Relaxed structures: BiSbS3

In BiSbS3, a fraction x of the Sb atoms was replaced by In. Every composition used one cell of 10 atoms with 2 of these sites, and the atoms and the lattice relaxed.

BiInS3 (Cm), relaxed in PBE+D3(BJ) (GPAW):
{"group": "Cm", "cell": {"a": 13.606, "b": 3.709, "c": 9.354, "beta": 90.91}, "sites": [["Bi", "2a", 0.2754, 0.5, 0.21], ["Bi", "2a", 0.465, 0.5, 0.8366], ["In", "2a", 0.0363, 0, 0.2358], ["In", "2a", 0.2297, 0, 0.701], ["S", "2a", 0.0923, 0.5, 0.6819], ["S", "2a", 0.1017, 0.5, 0.06], ["S", "2a", 0.1922, 0, 0.3801], ["S", "2a", 0.3296, 0, 0.9465], ["S", "2a", 0.348, 0.5, 0.6142], ["S", "2a", 0.4298, 0, 0.3339]]}
